Relaxed structures: SiC

The amount of Sb in SiC was varied, by putting it in place of one Si atom (site 4 of 6) in cells of 24 and 12 atoms. In each cell the atoms and the lattice relaxed.

SiC (Cm), relaxed in PBEsol (VASP):
{"group": "Cm", "cell": {"a": 16.166, "b": 3.085, "c": 5.43, "beta": 109.2}, "sites": [["C", "2a", 0.0902, 0, 0.3901], ["C", "2a", 0.135, 0, 0.1648], ["C", "2a", 0.2408, 0, 0.2491], ["C", "2a", 0.2537, 0.5, 0.7476], ["C", "2a", 0.4108, 0, 0.0866], ["C", "2a", 0.4138, 0.5, 0.57], ["Si", "2a", 0.0928, 0.5, 0.962], ["Si", "2a", 0.1306, 0.5, 0.5975], ["Si", "2a", 0.2871, 0, 0.961], ["Si", "2a", 0.2898, 0.5, 0.4513], ["Si", "2a", 0.4456, 0, 0.7844], ["Si", "2a", 0.4598, 0.5, 0.2858]]}

SiC (Cm), relaxed in MS2 (VASP):
{"group": "Cm", "cell": {"a": 16.165, "b": 3.081, "c": 5.42, "beta": 109.29}, "sites": [["C", "2a", 0.0899, 0, 0.3924], ["C", "2a", 0.1346, 0, 0.1634], ["C", "2a", 0.2416, 0, 0.2493], ["C", "2a", 0.2536, 0.5, 0.7464], ["C", "2a", 0.4106, 0, 0.0862], ["C", "2a", 0.4136, 0.5, 0.5702], ["Si", "2a", 0.0929, 0.5, 0.9624], ["Si", "2a", 0.1308, 0.5, 0.5983], ["Si", "2a", 0.287, 0, 0.9598], ["Si", "2a", 0.2899, 0.5, 0.4509], ["Si", "2a", 0.4459, 0, 0.7851], ["Si", "2a", 0.4595, 0.5, 0.2856]]}

Sb substituting for Si (site 4 of 6) in SiC (Cm), 8.33% Sb, relaxed in PBEsol (VASP):
24
Lattice="-0.0057 -6.2206 0.0029 1.8772 3.1144 -5.1786 6.3416 -1.5517 5.1012" pbc="T T T"
C 2.851 -1.547 -3.799
C 2.838 1.561 -3.82
Si 1.853 -3.104 -3.285
Si 1.851 0.008 -3.289
C 1.908 -0.015 -1.357
C 1.924 -3.084 -1.35
C 4.663 -4.67 -1.231
C 4.688 -1.543 -1.223
Si 3.7 -3.096 -0.683
Si 3.676 -0.004 -0.703
C 6.109 -4.757 -0.559
Si 1.087 -1.552 -0.556
C 6.13 -1.47 -0.559
Si 1.321 -4.657 -0.488
C 6.305 -4.657 1.022
C 6.315 -1.554 1.02
C 3.579 -3.104 1.212
C 3.562 0.001 1.197
Si 5.403 0.005 1.516
Si 5.408 -3.102 1.696
Si 2.774 -4.656 1.991
Si 2.761 -1.557 1.975
Sb 5.352 -6.232 3.905
Si 5.222 -3.114 3.962

Sb substituting for Si (site 4 of 6) in SiC (Cm), 16.7% Sb, relaxed in PBEsol (VASP):
12
Lattice="0 3.1356 0 -1.9228 0 5.223 6.4483 -1.5678 5.1241" pbc="T T T"
C 1 1.568 1.376
Si -0.013 0 1.889
C 0.061 0 3.841
C 2.817 1.568 3.988
Si 1.828 0 4.52
Si -0.572 1.568 4.714
C 4.221 1.568 4.678
C 4.455 1.568 6.231
C 1.693 0 6.436
Si 3.546 0 6.765
Si 0.89 1.568 7.221
Sb 3.523 0 9.167

Sb substituting for Si (site 4 of 6) in SiC (Cm), 16.7% Sb, relaxed in MS2 (VASP):
12
Lattice="0 3.1264 0 -1.9232 0 5.22 6.4477 -1.5632 5.1204" pbc="T T T"
C 1.009 1.563 1.37
Si -0.003 0 1.886
C 0.068 0 3.841
C 2.804 1.563 3.981
Si 1.827 0 4.515
Si -0.594 1.563 4.701
C 4.221 1.563 4.677
C 4.452 1.563 6.24
C 1.702 0 6.427
Si 3.549 0 6.774
Si 0.896 1.563 7.213
Sb 3.512 0 9.165
